Relaxed structures: TaTi3Si4

A uniaxial stress strained TaTi3Si4 along [001]. Positive strain is tensile. Indices refer to the conventional cell of the ordered crystal (Pmmm). The atoms and the rest of the lattice relaxed, so that the only stress is the imposed one.

TaTi3Si4 (Pmmm), -1% uniaxial strain along [001], relaxed in PBEsol (VASP):
{"group": "Pmmm", "cell": {"a": 3.571, "b": 4.334, "c": 7.482}, "sites": [["Si", "2r", 0, 0.5, 0.2551], ["Si", "2s", 0.5, 0, 0.2508], ["Ta", "1f", 0.5, 0.5, 0], ["Ti", "1a", 0, 0, 0], ["Ti", "1c", 0, 0, 0.5], ["Ti", "1h", 0.5, 0.5, 0.5]]}

TaTi3Si4 (Pmmm), +1% uniaxial strain along [001], relaxed in PBEsol (VASP):
{"group": "Pmmm", "cell": {"a": 3.538, "b": 4.297, "c": 7.633}, "sites": [["Si", "2r", 0, 0.5, 0.2547], ["Si", "2s", 0.5, 0, 0.2509], ["Ta", "1f", 0.5, 0.5, 0], ["Ti", "1a", 0, 0, 0], ["Ti", "1c", 0, 0, 0.5], ["Ti", "1h", 0.5, 0.5, 0.5]]}

TaTi3Si4 (Pmmm), +2% uniaxial strain along [001], relaxed in PBEsol (VASP):
{"group": "Pmmm", "cell": {"a": 3.52, "b": 4.285, "c": 7.708}, "sites": [["Si", "2r", 0, 0.5, 0.2546], ["Si", "2s", 0.5, 0, 0.2509], ["Ta", "1f", 0.5, 0.5, 0], ["Ti", "1a", 0, 0, 0], ["Ti", "1c", 0, 0, 0.5], ["Ti", "1h", 0.5, 0.5, 0.5]]}

TaTi3Si4 (Pmmm), +2% uniaxial strain along [001], other dimensions held, relaxed in PBEsol (VASP):
{"group": "Pmmm", "cell": {"a": 3.554, "b": 4.314, "c": 7.708}, "sites": [["Si", "2r", 0, 0.5, 0.2543], ["Si", "2s", 0.5, 0, 0.2507], ["Ta", "1f", 0.5, 0.5, 0], ["Ti", "1a", 0, 0, 0], ["Ti", "1c", 0, 0, 0.5], ["Ti", "1h", 0.5, 0.5, 0.5]]}
